Relaxed structures: ZrO2

The amount of F in strained ZrO2 was varied, by putting it in place of one O atom in cells of 24, 12 and 6 atoms. In each cell the atoms and the lattice normal to the strained plane relaxed.

ZrO2 (Ccce), under +1.5% of biaxial strain in the (110) plane, relaxed in PBE (Quantum ESPRESSO):
{"group": "Ccce", "origin": 2, "cell": {"a": 5.089, "b": 5.2, "c": 5.36}, "sites": [["O", "8h", 0.25, 0, 0.4369], ["Zr", "4b", 0, 0.25, 0.75]]}

F substituting for O in ZrO2 (Ccce), under +1.5% of biaxial strain in the (110) plane, 6.25% F, spin-polarized, relaxed in PBE (Quantum ESPRESSO):
24
Lattice="0 -5.1706 5.0889 0 -5.2298 -5.1494 5.3599 -0.0296 -5.1191" pbc="T T T"
O 4.342 -3.961 -6.49
O 3.757 -6.537 -6.437
F 3.595 -9.122 -3.892
O 4.347 -6.587 -3.904
O 1.67 -6.5 -3.888
O 0.899 -3.922 -3.862
O 3.645 -3.922 -3.862
O 4.347 -1.258 -3.82
Zr 0.005 -7.814 -2.593
Zr 2.675 -5.231 -2.569
Zr 0.052 -2.584 -2.554
Zr 2.622 -0.096 -2.48
O 1.665 -9.113 -1.321
O 1.061 -6.508 -1.318
O 3.775 -6.508 -1.318
O 1.665 -3.903 -1.314
O 1.132 -1.307 -1.287
O 4.342 -3.883 -1.234
Zr 2.675 -7.784 -0.067
Zr 2.622 -2.519 -0.095
Zr 0.005 -5.201 -0.042
Zr 0.052 -0.031 -0.021
O 1.67 -6.515 1.253
O 0.979 -3.893 1.257

F substituting for O in ZrO2 (Ccce), under +1.5% of biaxial strain in the (110) plane, 12.5% F, spin-polarized, relaxed in PBE (Quantum ESPRESSO):
12
Lattice="0 0.1509 5.1338 0 -5.2011 -0.1536 5.3599 2.5251 -2.4901" pbc="T T T"
F 3.677 -1.338 -1.322
O 4.328 1.263 -1.245
Zr 2.554 -2.713 0.035
O 0.979 -3.863 1.168
O 1.633 -1.263 1.245
O 4.329 -1.263 1.245
O 3.899 1.338 1.322
Zr 2.554 0.188 2.455
Zr 0.044 -2.439 2.576
O 1.632 -3.788 3.735
O 1.129 -1.187 3.812
Zr 0.044 0.065 5.048

F substituting for O in ZrO2 (Ccce), under +1.5% of biaxial strain in the (110) plane, 25% F, spin-polarized, relaxed in PBE (Quantum ESPRESSO):
6
Lattice="-0.0854 -2.3948 2.3784 -0.0892 2.8121 2.802 -5.3599 0 0.1819" pbc="T T T"
Zr -5.228 0.098 0.29
F -1.721 0.977 1.056
O -3.734 -1.024 1.518
Zr -2.922 0.461 2.951
O -1.044 1.234 3.614
O -4.459 -0.836 4.056
